Relaxed structures: BaSi4O9

In BaSi4O9, one Si atom in 8 (4-fold site) was replaced by Ti, Ru or W. All runs used one cell of 28 atoms, in which the atoms and the lattice relaxed.

Ti substituting for Si (4-fold site) in BaSi4O9 (P-6c2), 1 in 8, relaxed in HSE06:
28
Lattice="6.5042 0.1137 0 -3.1536 5.6902 0 0 0 9.4778" pbc="T T T"
O -0.776 5.059 0.91
O -0.618 2.564 1.01
O 1.488 3.964 1.042
Ti 2.955 0.186 2.369
O 4.634 0.957 2.369
O 1.839 1.622 2.369
Si 5.041 2.549 2.369
Si 2.049 3.235 2.369
O 3.684 3.485 2.369
O -0.618 2.564 3.728
O 1.488 3.964 3.697
O -0.776 5.059 3.829
Ba 6.447 0.149 4.745
Si 0.04 3.815 4.781
O 0.787 2.549 5.747
O -1.42 3.758 5.785
O 0.804 5.094 5.771
Si 3.645 0.227 7.108
O 2.147 0.876 7.108
O 4.732 1.494 7.108
Si 1.629 2.439 7.108
Si 4.554 3.145 7.108
O 2.934 3.418 7.108
O -1.42 3.758 8.431
O 0.804 5.094 8.446
O 0.787 2.549 8.47
Si 0.04 3.815 9.436
Ba 6.447 0.149 9.472

Ti substituting for Si (4-fold site) in BaSi4O9 (P-6c2), 1 in 8, relaxed in PBEsol:
28
Lattice="6.4871 0.1198 0 -3.1397 5.6764 0 0 0 9.5149" pbc="T T T"
Ba 6.43 0.159 0.002
O -0.789 5.048 0.912
O -0.604 2.543 1.008
O 1.492 3.976 1.042
Ti 2.951 0.181 2.379
O 4.641 0.943 2.379
O 1.83 1.618 2.379
Si 5.038 2.547 2.379
Si 2.046 3.24 2.379
O 3.685 3.502 2.379
O -0.604 2.543 3.75
O 1.492 3.976 3.716
O -0.789 5.048 3.846
Ba 6.43 0.159 4.756
Si 0.042 3.81 4.801
O 0.777 2.527 5.763
O -1.425 3.768 5.802
O 0.825 5.084 5.787
Si 3.643 0.225 7.136
O 2.13 0.856 7.136
O 4.742 1.493 7.136
Si 1.619 2.43 7.136
Si 4.545 3.151 7.136
O 2.918 3.428 7.136
O 0.777 2.527 8.51
O -1.425 3.768 8.47
O 0.825 5.084 8.486
Si 0.042 3.81 9.472

Ti substituting for Si (4-fold site) in BaSi4O9 (P-6c2), 1 in 8, relaxed in r2SCAN:
28
Lattice="6.5048 0.1165 0 -3.1514 5.6914 0 0 0 9.4813" pbc="T T T"
O -0.779 5.06 0.906
O -0.615 2.566 1.01
O 1.489 3.97 1.042
Ti 2.959 0.189 2.37
O 4.651 0.954 2.37
O 1.829 1.626 2.37
Si 5.046 2.552 2.37
Si 2.05 3.241 2.37
O 3.687 3.489 2.37
O -0.615 2.566 3.73
O 1.489 3.97 3.699
O -0.779 5.06 3.835
Ba 6.447 0.154 4.747
Si 0.042 3.817 4.784
O 0.789 2.549 5.748
O -1.42 3.759 5.788
O 0.807 5.095 5.774
Si 3.646 0.227 7.111
O 2.145 0.871 7.111
O 4.737 1.495 7.111
Si 1.629 2.438 7.111
Si 4.553 3.15 7.111
O 2.932 3.423 7.111
O -1.42 3.759 8.434
O 0.807 5.095 8.448
O 0.789 2.549 8.474
Si 0.042 3.817 9.438
Ba 6.447 0.154 9.475

Ru substituting for Si (4-fold site) in BaSi4O9 (P-6c2), 1 in 8, relaxed in HSE06:
28
Lattice="6.5063 0.1298 -0.0294 -3.1416 5.6696 0.0389 -0.0436 0.0413 9.4491" pbc="T T T"
Ba 6.396 0.294 0.037
O -0.872 5.162 0.735
O -0.778 2.634 0.949
O 1.209 4.085 1.387
Ru -0.035 5.702 2.23
O 4.723 0.974 2.305
Si 4.985 2.603 2.333
O 1.754 1.547 2.395
O 3.596 3.47 2.358
Si 1.969 3.132 2.523
O -0.605 2.61 3.673
O -0.678 5.113 3.811
O 1.582 3.816 3.94
Ba -0.033 0.081 4.636
Si 0.045 3.813 4.816
O -1.53 3.782 5.65
O 0.723 5.097 5.828
O 0.615 2.548 5.907
Si 4.515 3.193 6.981
Si 3.617 0.274 7.115
O 4.696 1.544 7.061
O 2.897 3.453 7.061
O 2.12 0.92 7.171
Si 1.599 2.476 7.176
O -1.354 3.817 8.263
O 0.854 5.134 8.496
O 0.878 2.625 8.616
Si -0.042 3.871 9.398

Ru substituting for Si (4-fold site) in BaSi4O9 (P-6c2), 1 in 8, relaxed in PBEsol:
28
Lattice="6.4916 0.1206 -0.0359 -3.1423 5.6593 0.0492 -0.0531 0.0529 9.4775" pbc="T T T"
Ba 6.378 0.296 0.049
O -0.885 5.161 0.725
O -0.798 2.614 0.932
O 1.188 4.086 1.406
Ru -0.045 5.687 2.236
O 4.737 0.945 2.319
Si 4.971 2.591 2.332
O 1.71 1.523 2.41
O 3.577 3.463 2.363
Si 1.945 3.118 2.548
O -0.59 2.607 3.678
O -0.688 5.126 3.839
O 1.592 3.812 3.979
Ba -0.044 0.09 4.64
Si 0.038 3.813 4.836
O -1.557 3.793 5.643
O 0.575 2.533 5.935
O 0.724 5.092 5.851
Si 4.497 3.196 6.988
Si 3.607 0.274 7.14
O 4.694 1.544 7.086
O 2.871 3.464 7.076
O 2.095 0.904 7.194
Si 1.578 2.471 7.203
O -1.352 3.849 8.272
O 0.868 5.129 8.54
O 0.869 2.609 8.662
Si -0.053 3.873 9.426

Ru substituting for Si (4-fold site) in BaSi4O9 (P-6c2), 1 in 8, relaxed in r2SCAN:
28
Lattice="6.5122 0.1243 -0.0291 -3.1493 5.6689 0.0428 -0.0433 0.0479 9.4557" pbc="T T T"
Ba 6.399 0.271 0.042
O -0.874 5.163 0.727
O -0.781 2.633 0.951
O 1.219 4.08 1.377
Ru -0.039 5.706 2.237
O 4.749 0.963 2.323
Si 4.992 2.598 2.338
O 1.725 1.545 2.398
O 3.596 3.457 2.36
Si 1.965 3.131 2.524
O -0.607 2.623 3.677
O -0.687 5.128 3.834
O 1.58 3.82 3.941
Ba -0.042 0.089 4.649
Si 0.044 3.817 4.823
O -1.534 3.788 5.657
O 0.727 5.099 5.835
O 0.612 2.551 5.913
Si 4.514 3.197 6.99
Si 3.621 0.276 7.118
O 4.701 1.547 7.067
O 2.894 3.458 7.068
O 2.119 0.916 7.172
Si 1.597 2.474 7.182
O -1.358 3.823 8.272
O 0.853 5.132 8.501
O 0.876 2.621 8.624
Si -0.041 3.872 9.404

W substituting for Si (4-fold site) in BaSi4O9 (P-6c2), 1 in 8, spin-polarized, relaxed in HSE06:
28
Lattice="6.5307 0.1782 0 -3.112 5.643 0 0 0 9.5358" pbc="T T T"
Ba 6.48 0.256 0.014
O -0.771 5.107 0.811
O -0.614 2.596 1.01
O 1.465 3.998 1.101
O 4.852 0.98 2.384
O 1.841 1.579 2.384
Si 5.107 2.608 2.384
Si 2.061 3.169 2.384
O 3.698 3.454 2.384
W 0.054 5.689 2.384
O 1.465 3.998 3.667
O -0.614 2.596 3.758
O -0.771 5.107 3.957
Ba 6.48 0.256 4.754
Si 0.046 3.819 4.842
O 0.817 2.556 5.781
O -1.408 3.731 5.839
O 0.862 5.073 5.817
Si 3.674 0.259 7.152
O 2.176 0.899 7.152
O 4.767 1.524 7.152
Si 1.656 2.456 7.152
Si 4.58 3.177 7.152
O 2.96 3.433 7.152
O 0.817 2.556 8.523
O -1.408 3.731 8.465
O 0.862 5.073 8.487
Si 0.046 3.819 9.462

W substituting for Si (4-fold site) in BaSi4O9 (P-6c2), 1 in 8, spin-polarized, relaxed in PBEsol:
28
Lattice="6.5192 0.1726 0 -3.1105 5.6137 0 0 0 9.5722" pbc="T T T"
Ba 6.463 0.25 0.02
O -0.78 5.1 0.812
O -0.614 2.565 1.002
O 1.462 3.988 1.104
O 4.877 0.935 2.393
O 1.807 1.542 2.393
Si 5.104 2.582 2.393
Si 2.047 3.14 2.393
O 3.689 3.432 2.393
W 0.061 5.65 2.393
O 1.462 3.988 3.683
O -0.614 2.565 3.784
O -0.78 5.1 3.974
Ba 6.463 0.25 4.766
Si 0.043 3.803 4.861
O 0.8 2.522 5.797
O 0.88 5.045 5.831
O -1.419 3.741 5.854
Si 3.677 0.253 7.179
O 2.162 0.873 7.179
O 4.78 1.517 7.179
Si 1.642 2.437 7.179
Si 4.57 3.173 7.179
O 2.942 3.433 7.179
O -1.419 3.741 8.504
O 0.88 5.045 8.527
O 0.8 2.522 8.561
Si 0.043 3.803 9.498

W substituting for Si (4-fold site) in BaSi4O9 (P-6c2), 1 in 8, spin-polarized, relaxed in r2SCAN:
28
Lattice="6.5347 0.1707 0 -3.1202 5.6381 0 0 0 9.5391" pbc="T T T"
Ba 6.48 0.244 0.01
O -0.774 5.112 0.806
O -0.621 2.596 1.008
O 1.466 3.989 1.098
O 4.876 0.958 2.385
O 1.804 1.565 2.385
Si 5.11 2.594 2.385
Si 2.051 3.157 2.385
O 3.692 3.429 2.385
W 0.049 5.693 2.385
O 1.466 3.989 3.672
O -0.621 2.596 3.761
O -0.774 5.112 3.964
Ba 6.48 0.244 4.76
Si 0.045 3.815 4.844
O 0.813 2.548 5.782
O -1.411 3.734 5.84
O 0.862 5.065 5.819
Si 3.678 0.255 7.154
O 2.175 0.889 7.154
O 4.773 1.52 7.154
Si 1.653 2.447 7.154
Si 4.579 3.174 7.154
O 2.957 3.431 7.154
O 0.813 2.548 8.526
O -1.411 3.734 8.468
O 0.862 5.065 8.49
Si 0.045 3.815 9.465
